Crystal record: InScY4N6 (P-6m2)

This crystal was modelled from InGaAl4N6 (P3m1; itself made from AlN by substitution) by replacing Ga by Sc, then replacing Al by Y.

Method
The geometry is from PBEsol (VASP, 520 eV cutoff) under symmetry constraints. Single-point runs followed with the hybrid HSE06 (VASP) and MS2 (GPAW). Values from the machine-learned potential MACE-MPA-0 follow a separate relaxation.

Computing times, on virtual CPUs of a shared server
Method | k-points | One run
PBEsol (VASP) | 9×9×2 | not given
MS2 (GPAW) | 9×9×2 | 8.7 min on 8 CPUs
HSE06 (VASP) | 5×5×1 | not given
MACE-MPA-0 | n/a | under 1 s on 1 CPU
One run is the wall time to compute the 12-atom cell from scratch, at fixed geometry with those k-points, plus any analysis of its bands, orbitals and charges, which differs between methods.

The cell's proportions changed by 33% as it relaxed.

Properties
Property | Method and value
Band gap (eV) | PBEsol gives 0.87, HSE06 gives 1.80, MS2 gives 1.10
Formation energy (eV/atom) | PBEsol gives −1.462, MACE-MPA-0 gives −1.352
Volume per atom (Å³) | PBEsol gives 15.86, MACE-MPA-0 gives 16.35
Bulk modulus (GPa) | MACE-MPA-0 gives 115
Harmonic-mean electron mass (m_e) | PBEsol gives 0.278
Harmonic-mean hole mass (m_e) | PBEsol gives 0.25

In PBEsol the gap is direct; the valence edge is mainly N p.

Stability
At 0 K, MACE-MPA-0 finds no imaginary vibration in a supercell of 48 atoms.

Structure
The crystal is hexagonal (P-6m2). Its primitive cell in extended XYZ format, in Å:
12
Lattice="-3.9186 0 0 1.9593 3.3936 0 0 0 -14.3087" pbc="T T T"
N 0 0 -9.865
N 0 2.262 -12.327
N 0 0 -5.016
N 0 2.262 -7.441
N 0 0 -0.286
N 0 2.262 -2.554
Y 0 0 -12.287
Y 0 2.262 -9.794
Y 0 2.262 -5.087
Y 0 0 -2.594
Sc 0 2.262 -0.286
In 0 0 -7.44

Y has 5 N at 2.26 to 2.53 Å; Sc has 5 N at 2.26 to 2.27 Å; In has 5 N at 2.26 to 2.42 Å.